Relaxed structures: Ta6WC7

One point defect at a time was put into Ta6WC7: C vacancy (site 3 of 4); W-on-Ta antisite (site 1 of 3); W vacancy. The perfect cell has 56 atoms. Its lattice was held, and the atoms relaxed.

A neutral C vacancy (site 3 of 4) in Ta6WC7 (C2/m), 56-atom cell, relaxed in r2SCAN:
55
Lattice="-0.9946 4.441 6.9681 -0.9946 -4.441 6.9681 9.9521 0 0.0008" pbc="T T T"
W 0.035 0 0.027
C 1.995 0 1.013
Ta 6.948 0 0.994
Ta 4.003 0 1.97
C 8.943 0 2.011
Ta 0.99 0 2.991
C 5.964 0 2.987
Ta 2.979 -2.22 4.028
C 7.968 -2.223 3.983
C 3.001 0 3.989
Ta 7.975 0 3.975
Ta 2.979 2.22 4.028
C 7.968 2.223 3.983
Ta -0.041 -2.21 4.997
C 4.99 -2.227 4.972
C 0.002 0 4.987
Ta 4.947 0 4.974
Ta -0.041 2.21 4.997
C 4.99 2.227 4.972
Ta 6.959 -2.268 5.994
C 1.996 -2.222 5.984
Ta 1.969 0 5.982
C 1.996 2.222 5.984
Ta 6.959 2.268 5.994
W 4.029 -2.107 6.923
W 4.029 2.107 6.923
C 8.947 -2.219 6.972
W -0.986 0 6.972
C 3.969 0 6.96
C 8.947 2.219 6.972
Ta 0.997 -2.222 7.937
Ta 0.997 2.222 7.937
C 5.965 -2.227 7.972
C 0.978 0 7.967
Ta 5.96 0 7.975
C 5.965 2.227 7.972
C 2.991 -2.222 8.94
Ta 7.972 -2.22 8.942
C 7.957 0 8.941
C 2.991 2.222 8.94
Ta 7.972 2.22 8.942
Ta 3.015 0 8.952
Ta -0.011 0 9.95
C 4.978 0 9.934
C -0.006 -2.219 9.952
Ta 4.994 -2.238 9.957
C -0.006 2.219 9.952
Ta 4.994 2.238 9.957
C 1.99 0 10.944
Ta 6.975 0 10.934
Ta 3.957 0 11.945
C -1.001 0 11.956
C 5.981 0 12.944
Ta 0.986 0 12.956
C 2.992 0 13.926

A neutral C vacancy (site 3 of 4) in Ta6WC7 (C2/m), 56-atom cell, relaxed in PBEsol:
55
Lattice="-0.9887 4.4199 6.9333 -0.9887 -4.4199 6.9333 9.8996 0 0.0018" pbc="T T T"
W 0.019 0 0.041
C 1.979 0 1.006
Ta 6.904 0 0.992
Ta 3.983 0 1.969
C 8.902 0 1.993
Ta 0.99 0 2.989
C 5.935 0 2.978
Ta 7.945 0 3.917
Ta 2.969 -2.212 3.996
C 7.927 -2.209 3.967
C 2.986 0 3.97
Ta 2.969 2.212 3.996
C 7.927 2.209 3.967
Ta 4.91 0 4.948
Ta -0.027 -2.195 4.969
C 4.966 -2.209 4.953
C -0.004 0 4.968
Ta -0.027 2.195 4.969
C 4.966 2.209 4.953
Ta 6.928 -2.279 5.958
C 1.984 -2.211 5.952
Ta 1.975 0 5.955
C 1.984 2.211 5.952
Ta 6.928 2.279 5.958
W 3.989 -2.16 6.893
C 8.896 -2.204 6.936
C 3.961 0 6.924
W 3.989 2.16 6.893
C 8.896 2.204 6.936
W -0.925 0 6.956
Ta 0.986 -2.209 7.903
C 5.93 -2.211 7.925
C 0.983 0 7.93
Ta 0.986 2.209 7.903
C 5.93 2.211 7.925
Ta 5.916 0 7.953
C 2.973 -2.212 8.899
Ta 7.92 -2.198 8.901
Ta 2.987 0 8.892
C 7.917 0 8.884
C 2.973 2.212 8.899
Ta 7.92 2.198 8.901
C -0.004 -2.209 9.903
Ta 4.966 -2.227 9.915
Ta -0.017 0 9.905
C 4.946 0 9.883
C -0.004 2.209 9.903
Ta 4.966 2.227 9.915
C 1.979 0 10.892
Ta 6.943 0 10.874
C -0.997 0 11.906
Ta 3.947 0 11.871
Ta 0.987 0 12.893
C 5.952 0 12.879
C 2.976 0 13.856

A neutral W-on-Ta antisite (site 1 of 3) in Ta6WC7 (C2/m), 56-atom cell, relaxed in r2SCAN:
56
Lattice="-0.9946 4.441 6.9681 -0.9946 -4.441 6.9681 9.9521 0 0.0008" pbc="T T T"
C 4.965 0 0.011
C 1.952 0 0.98
Ta 6.931 0 0.972
Ta 3.969 0 2.021
C 8.987 0 1.985
W 1.11 0 2.957
C 5.983 0 2.983
Ta 2.958 -2.196 3.981
C 7.962 -2.215 3.983
C 3.012 0 4.004
Ta 7.987 0 4.032
Ta 2.958 2.196 3.981
C 7.962 2.215 3.983
Ta -0.022 -2.24 4.988
C 4.97 -2.223 4.986
C 0.001 0 4.97
Ta 4.965 0 4.962
Ta -0.022 2.24 4.988
C 4.97 2.223 4.986
Ta 1.933 0 5.924
C 2.005 -2.216 5.981
Ta 6.968 -2.232 5.997
C 6.956 0 5.966
C 2.005 2.216 5.981
Ta 6.968 2.232 5.997
C -0.979 -2.221 6.972
W 4.008 -2.099 6.995
C 3.962 0 6.968
W 8.923 0 7.01
W 4.008 2.099 6.995
C -0.979 2.221 6.972
C 0.986 0 7.948
Ta 5.998 0 7.942
Ta 1.015 -2.226 7.966
C 5.984 -2.224 7.97
Ta 1.015 2.226 7.966
C 5.984 2.224 7.97
Ta 7.99 -2.257 8.946
Ta 7.99 2.257 8.946
C 2.984 -2.228 8.953
Ta 2.972 0 8.971
C 7.96 0 8.963
C 2.984 2.228 8.953
Ta 4.971 -2.214 9.93
C 4.974 0 9.942
Ta 4.971 2.214 9.93
C -0.012 -2.225 9.951
Ta 0.001 0 9.966
C -0.012 2.225 9.951
C 2 0 10.971
Ta 6.982 0 10.956
C -0.975 0 11.945
Ta 3.996 0 11.965
C 5.94 0 12.928
Ta 1.008 0 12.98
W 7.879 0 13.819

A neutral W-on-Ta antisite (site 1 of 3) in Ta6WC7 (C2/m), 56-atom cell, relaxed in PBEsol:
56
Lattice="-0.9887 4.4199 6.9333 -0.9887 -4.4199 6.9333 9.8996 0 0.0018" pbc="T T T"
C 4.942 0 0.009
C 1.948 0 0.992
Ta 6.915 0 0.973
Ta 3.956 0 1.992
C 8.938 0 1.976
W 1.048 0 2.98
C 5.946 0 2.967
Ta 2.952 -2.197 3.96
C 7.923 -2.207 3.966
C 2.983 0 3.972
Ta 7.936 0 3.981
Ta 2.952 2.197 3.96
C 7.923 2.207 3.966
Ta -0.006 -2.211 4.953
C 4.947 -2.212 4.962
C 0.003 0 4.954
Ta 4.94 0 4.954
Ta -0.006 2.211 4.953
C 4.947 2.212 4.962
Ta 1.958 0 5.926
C 6.924 0 5.937
C 1.993 -2.207 5.952
Ta 6.935 -2.212 5.961
C 1.993 2.207 5.952
Ta 6.935 2.212 5.961
C -0.978 -2.21 6.933
C 3.946 0 6.936
W 8.883 0 6.949
C -0.978 2.21 6.933
W 3.978 -2.169 6.951
W 3.978 2.169 6.951
Ta 0.996 -2.218 7.925
C 5.947 -2.211 7.926
C 0.978 0 7.911
Ta 5.944 0 7.907
Ta 0.996 2.218 7.925
C 5.947 2.211 7.926
C 2.967 -2.214 8.908
Ta 7.935 -2.229 8.907
Ta 2.967 0 8.919
C 7.923 0 8.905
C 2.967 2.214 8.908
Ta 7.935 2.229 8.907
C -0.008 -2.216 9.899
Ta 4.949 -2.207 9.891
Ta 0.008 0 9.914
C 4.95 0 9.897
C -0.008 2.216 9.899
Ta 4.949 2.207 9.891
C 1.99 0 10.913
Ta 6.944 0 10.899
C -0.982 0 11.893
Ta 3.966 0 11.898
Ta 0.991 0 12.891
C 5.935 0 12.871
W 7.884 0 13.813

A neutral W vacancy in Ta6WC7 (C2/m), 56-atom cell, relaxed in r2SCAN:
{"group": "C2/m", "cell": {"a": 14.077, "b": 8.882, "c": 9.952, "beta": 98.12}, "sites": [["C", "2c", 0, 0, 0.5], ["C", "2d", 0, 0.5, 0.5], ["C", "4g", 0, 0.2476, 0], ["C", "4i", 0.0685, 0.5, 0.2132], ["C", "4i", 0.0733, 0, 0.2196], ["C", "4i", 0.1429, 0.5, 0.9282], ["C", "4i", 0.1466, 0, 0.9272], ["C", "4i", 0.2146, 0.5, 0.6421], ["C", "4i", 0.2153, 0, 0.6458], ["C", "8j", 0.0726, 0.2503, 0.714], ["C", "8j", 0.1424, 0.2499, 0.4287], ["C", "8j", 0.213, 0.2504, 0.142], ["Ta", "4i", 0.0709, 0.5, 0.7143], ["Ta", "4i", 0.0716, 0, 0.7238], ["Ta", "4i", 0.1398, 0.5, 0.4263], ["Ta", "4i", 0.1459, 0, 0.4357], ["Ta", "4i", 0.2089, 0.5, 0.1448], ["Ta", "4i", 0.2103, 0, 0.1388], ["Ta", "8j", 0.0675, 0.2428, 0.2111], ["Ta", "8j", 0.1377, 0.2477, 0.9333], ["Ta", "8j", 0.2145, 0.2499, 0.6451], ["W", "2b", 0, 0.5, 0], ["W", "4h", 0, 0.24, 0.5]]}

A neutral W vacancy in Ta6WC7 (C2/m), 56-atom cell, relaxed in PBEsol:
{"group": "C2/m", "cell": {"a": 14.007, "b": 8.84, "c": 9.9, "beta": 98.11}, "sites": [["C", "2c", 0, 0, 0.5], ["C", "2d", 0, 0.5, 0.5], ["C", "4g", 0, 0.2479, 0], ["C", "4i", 0.0687, 0.5, 0.2128], ["C", "4i", 0.0728, 0, 0.218], ["C", "4i", 0.1423, 0.5, 0.9287], ["C", "4i", 0.1453, 0, 0.9277], ["C", "4i", 0.2145, 0.5, 0.6422], ["C", "4i", 0.215, 0, 0.6456], ["C", "8j", 0.0721, 0.2501, 0.7137], ["C", "8j", 0.1422, 0.2498, 0.4286], ["C", "8j", 0.2134, 0.2504, 0.1419], ["Ta", "4i", 0.071, 0, 0.7212], ["Ta", "4i", 0.0712, 0.5, 0.7151], ["Ta", "4i", 0.1412, 0.5, 0.4261], ["Ta", "4i", 0.1446, 0, 0.4347], ["Ta", "4i", 0.2099, 0.5, 0.1442], ["Ta", "4i", 0.2112, 0, 0.1399], ["Ta", "8j", 0.0684, 0.2444, 0.2106], ["Ta", "8j", 0.1389, 0.2464, 0.9316], ["Ta", "8j", 0.2147, 0.25, 0.6443], ["W", "2b", 0, 0.5, 0], ["W", "4h", 0, 0.2481, 0.5]]}
